Relaxed structures: Cd4S3Se

One point defect at a time was put into Cd4S3Se: S vacancy (site 3 of 3); Se vacancy. The perfect cell has 32 atoms. Its lattice was held, and the atoms relaxed.

Cd4S3Se (Pm), relaxed in r2SCAN+rVV10:
{"group": "Pm", "cell": {"a": 6.813, "b": 4.184, "c": 7.253, "beta": 90.03}, "sites": [["Cd", "1a", 0.0042, 0, 0.1675], ["Cd", "1a", 0.5053, 0, 0.8423], ["Cd", "1b", 0.5062, 0.5, 0.3243], ["Cd", "1b", 0.9855, 0.5, 0.6661], ["S", "1a", 0.3773, 0, 0.1685], ["S", "1a", 0.8772, 0, 0.8371], ["S", "1b", 0.8789, 0.5, 0.3298], ["Se", "1b", 0.3735, 0.5, 0.6644]]}

A neutral S vacancy (site 3 of 3) in Cd4S3Se (Pm), 32-atom cell, relaxed in HSE06:
31
Lattice="-6.8509 0 -7.2977 6.8543 0 -7.3009 6.8526 -8.4245 -0.0016" pbc="T T T"
Cd -0.265 0 -13.811
S 2.562 -4.213 -13.342
Cd 3.473 -6.328 -12.205
S 6.034 -6.348 -12.205
Cd 3.353 -2.056 -12.212
Cd 6.874 -6.394 -9.764
Cd 0.021 -2.031 -9.762
Se 2.488 -6.34 -9.721
Se 9.561 -6.467 -9.646
Se 2.708 -1.958 -9.644
S 5.986 -4.295 -8.483
Cd 3.402 -4.2 -8.455
S -0.867 -4.129 -8.481
S -0.86 0 -8.472
Cd -3.4 0 -8.387
Cd 4.199 0 -8.323
S -4.475 0 -6.108
Cd 0.125 0 -6.095
S 2.675 0 -6.122
Cd -0.012 -4.205 -6.044
S 2.56 -4.212 -6.043
Cd 6.841 -4.219 -6.045
Cd 3.351 -6.368 -4.913
S 5.959 -6.368 -4.889
S -0.894 -2.057 -4.887
Cd 3.471 -2.097 -4.906
S 6.032 -2.076 -4.906
Cd 6.705 -6.166 -2.48
Cd -0.148 -2.258 -2.479
Se 2.486 -2.084 -2.421
Cd 3.401 -4.225 -1.156

A neutral S vacancy (site 3 of 3) in Cd4S3Se (Pm), 32-atom cell, relaxed in PBEsol:
31
Lattice="-6.7859 0 -7.2178 6.7897 0 -7.2214 6.7878 -8.3318 -0.0018" pbc="T T T"
Cd -0.167 0 -13.469
S 2.535 -4.164 -13.211
Cd 3.395 -6.269 -12.071
S 5.953 -6.264 -12.073
Cd 3.371 -2.046 -12.101
Se 9.486 -6.386 -9.56
Se 2.389 -6.288 -9.624
Cd 6.818 -6.269 -9.65
Cd 0.03 -2.063 -9.648
Se 2.698 -1.946 -9.558
Cd 3.376 -4.19 -8.383
S 5.936 -4.182 -8.408
S -0.851 -4.149 -8.406
Cd -3.339 0 -8.357
S -0.822 0 -8.413
Cd 4.223 0 -8.34
S 2.712 0 -6.152
S -4.383 0 -6.061
Cd 0.152 0 -6.057
S 2.533 -4.167 -5.991
Cd 6.771 -4.203 -5.984
Cd -0.017 -4.129 -5.982
Cd 3.369 -6.286 -4.882
Cd 3.393 -2.063 -4.851
S 5.951 -2.068 -4.853
S 5.936 -6.325 -4.81
S -0.851 -2.007 -4.808
Se 2.387 -2.044 -2.405
Cd 6.498 -6.394 -2.303
Cd -0.29 -1.937 -2.301
Cd 3.374 -4.142 -1.163

A neutral S vacancy (site 3 of 3) in Cd4S3Se (Pm), 32-atom cell, relaxed in r2SCAN:
31
Lattice="-6.8447 0 -7.2856 6.8476 0 -7.2884 6.8461 -8.4098 -0.0014" pbc="T T T"
Cd -0.242 0 -13.768
S 2.557 -4.206 -13.321
Cd 3.455 -6.322 -12.18
S 6.025 -6.344 -12.194
Cd 3.362 -2.053 -12.202
Cd 6.881 -6.365 -9.753
Cd 0.035 -2.044 -9.751
Se 2.447 -6.341 -9.708
Se 9.567 -6.454 -9.632
Se 2.721 -1.956 -9.631
S 5.983 -4.272 -8.472
S -0.863 -4.138 -8.471
S -0.843 0 -8.471
Cd 3.397 -4.213 -8.448
Cd -3.38 0 -8.394
Cd 4.248 0 -8.355
S 2.705 0 -6.157
S -4.467 0 -6.109
Cd 0.146 0 -6.097
Cd -0.018 -4.181 -6.025
S 2.555 -4.204 -6.034
Cd 6.828 -4.228 -6.027
Cd 3.361 -6.357 -4.915
S 5.963 -6.375 -4.864
Cd 3.454 -2.087 -4.893
S 6.023 -2.066 -4.907
S -0.884 -2.035 -4.862
Cd 6.625 -6.283 -2.397
Cd -0.221 -2.127 -2.395
Se 2.446 -2.069 -2.42
Cd 3.396 -4.196 -1.161

A neutral S vacancy (site 3 of 3) in Cd4S3Se (Pm), 32-atom cell, relaxed in r2SCAN+rVV10:
31
Lattice="-6.8114 0 -7.2509 6.8154 0 -7.2546 6.8134 -8.3685 -0.0019" pbc="T T T"
Cd -0.209 0 -13.669
S 2.546 -4.185 -13.263
Cd 3.366 -2.045 -12.155
Cd 3.428 -6.294 -12.118
S 5.993 -6.314 -12.146
Se 2.406 -6.318 -9.665
Cd 6.85 -6.312 -9.71
Cd 0.037 -2.057 -9.708
Se 9.527 -6.415 -9.595
Se 2.714 -1.954 -9.593
Cd 3.388 -4.211 -8.414
S 5.963 -4.221 -8.443
S -0.85 -4.147 -8.441
Cd -3.347 0 -8.378
S -0.823 0 -8.444
Cd 4.222 0 -8.356
S 2.716 0 -6.161
S -4.431 0 -6.091
Cd 0.155 0 -6.076
S 2.544 -4.183 -6.01
Cd 6.791 -4.224 -5.998
Cd -0.022 -4.145 -5.996
Cd 3.364 -6.324 -4.903
Cd 3.426 -2.075 -4.865
S 5.991 -2.055 -4.894
S 5.949 -6.356 -4.82
S -0.864 -2.012 -4.819
Se 2.404 -2.051 -2.412
Cd 6.537 -6.387 -2.312
Cd -0.277 -1.981 -2.31
Cd 3.386 -4.158 -1.162

A neutral Se vacancy in Cd4S3Se (Pm), 32-atom cell, relaxed in HSE06:
31
Lattice="-6.8509 0 -7.2977 6.8543 0 -7.3009 6.8526 -8.4245 -0.0016" pbc="T T T"
S 2.624 -4.251 -13.574
Cd 0.056 -0.019 -13.388
Cd 3.415 -6.318 -12.329
Cd 3.44 -2.174 -12.264
S 6.012 -6.318 -12.217
Cd -0.045 -2.136 -9.762
Se 2.775 -6.318 -9.712
Cd 6.058 -6.318 -9.724
Se 2.624 -1.943 -9.72
Cd 10.308 -7.891 -8.797
S -0.802 -4.248 -8.515
S 5.993 -4.164 -8.468
S -0.859 -0.048 -8.466
Cd 3.414 -4.08 -8.324
Cd -3.439 -0.132 -8.322
S 9.475 -8.386 -6.276
Cd 6.914 -8.397 -6.055
Cd 0.054 -4.194 -6.089
Cd 6.914 -4.24 -6.055
S 2.616 -8.345 -5.908
S 2.616 -4.292 -5.908
Cd 3.438 -2.039 -4.965
S -0.828 -2.1 -4.904
S 6.025 -2.112 -4.906
S 6.057 -6.318 -4.817
Cd 3.465 -6.318 -4.377
Cd -0.047 -2.076 -2.462
Cd 6.954 -6.318 -2.411
Se 2.622 -2.27 -2.42
Cd 3.454 -4.745 -1.496
S 6.049 -8.388 -1.217

A neutral Se vacancy in Cd4S3Se (Pm), 32-atom cell, relaxed in PBEsol:
31
Lattice="-6.7859 0 -7.2178 6.7897 0 -7.2214 6.7878 -8.3318 -0.0018" pbc="T T T"
S 2.602 -4.205 -13.454
Cd 0.063 -0.019 -13.245
Cd 3.386 -6.249 -12.206
S 5.955 -6.249 -12.096
Cd 3.404 -2.155 -12.141
Cd -0.043 -2.118 -9.66
Se 2.766 -6.249 -9.606
Cd 5.97 -6.249 -9.619
Se 2.604 -1.915 -9.613
Cd 10.208 -7.778 -8.726
S -0.804 -4.205 -8.423
S 5.94 -4.109 -8.371
S -0.848 -0.057 -8.369
Cd 3.385 -4.029 -8.215
Cd -3.403 -0.137 -8.213
S 9.387 -8.293 -6.236
Cd 6.852 -8.299 -5.985
Cd 6.852 -4.199 -5.985
Cd 0.061 -4.147 -6.026
S 2.595 -8.236 -5.821
S 2.595 -4.262 -5.821
S -0.823 -2.076 -4.856
S 5.965 -2.09 -4.858
Cd 3.402 -2.011 -4.922
S 5.989 -6.249 -4.758
Cd 3.423 -6.249 -4.259
Cd 6.905 -6.249 -2.386
Se 2.602 -2.251 -2.393
Cd -0.045 -2.048 -2.44
Cd 3.418 -4.72 -1.505
S 5.982 -8.292 -1.206

A neutral Se vacancy in Cd4S3Se (Pm), 32-atom cell, relaxed in r2SCAN:
31
Lattice="-6.8447 0 -7.2856 6.8476 0 -7.2884 6.8461 -8.4098 -0.0014" pbc="T T T"
S 2.623 -4.245 -13.569
Cd 0.062 -0.02 -13.372
Cd 3.417 -6.307 -12.316
Cd 3.433 -2.174 -12.251
S 6.012 -6.307 -12.203
Se 2.786 -6.307 -9.696
Cd 6.035 -6.307 -9.708
Cd -0.045 -2.139 -9.747
Se 2.625 -1.938 -9.703
Cd 10.285 -7.855 -8.804
S -0.813 -4.245 -8.502
S 5.995 -4.152 -8.451
S -0.851 -0.053 -8.449
Cd 3.415 -4.067 -8.297
Cd -3.431 -0.138 -8.296
S 9.468 -8.369 -6.284
Cd 0.06 -4.185 -6.085
Cd 6.908 -8.377 -6.039
Cd 6.908 -4.238 -6.039
S 2.618 -8.317 -5.884
S 2.618 -4.297 -5.884
Cd 3.432 -2.031 -4.964
S -0.828 -2.097 -4.899
S 6.018 -2.108 -4.901
S 6.038 -6.307 -4.803
Cd 3.445 -6.307 -4.31
Cd -0.046 -2.066 -2.46
Cd 6.962 -6.307 -2.408
Se 2.623 -2.267 -2.416
Cd 3.438 -4.76 -1.516
S 6.032 -8.369 -1.217

A neutral Se vacancy in Cd4S3Se (Pm), 32-atom cell, relaxed in r2SCAN+rVV10:
31
Lattice="-6.8114 0 -7.2509 6.8154 0 -7.2546 6.8134 -8.3685 -0.0019" pbc="T T T"
S 2.612 -4.228 -13.514
Cd 0.066 -0.023 -13.319
Cd 3.413 -6.276 -12.255
Cd 3.415 -2.167 -12.198
S 5.997 -6.276 -12.149
Se 2.774 -6.276 -9.652
Cd 6.053 -6.276 -9.665
Cd -0.045 -2.137 -9.702
Se 2.615 -1.934 -9.657
Cd 10.213 -7.81 -8.774
S -0.828 -4.227 -8.464
S 5.981 -4.13 -8.41
S -0.832 -0.054 -8.409
Cd 3.411 -4.053 -8.254
Cd -3.402 -0.132 -8.252
S 9.424 -8.325 -6.264
Cd 0.064 -4.161 -6.066
Cd 6.875 -8.33 -6.002
Cd 6.875 -4.223 -6.002
S 2.61 -8.269 -5.851
S 2.61 -4.284 -5.851
S -0.825 -2.087 -4.878
S 5.989 -2.097 -4.88
Cd 3.413 -2.017 -4.946
S 5.99 -6.276 -4.775
Cd 3.404 -6.276 -4.26
Cd 6.932 -6.276 -2.397
Se 2.613 -2.25 -2.404
Cd -0.047 -2.048 -2.449
Cd 3.398 -4.742 -1.519
S 5.983 -8.325 -1.213
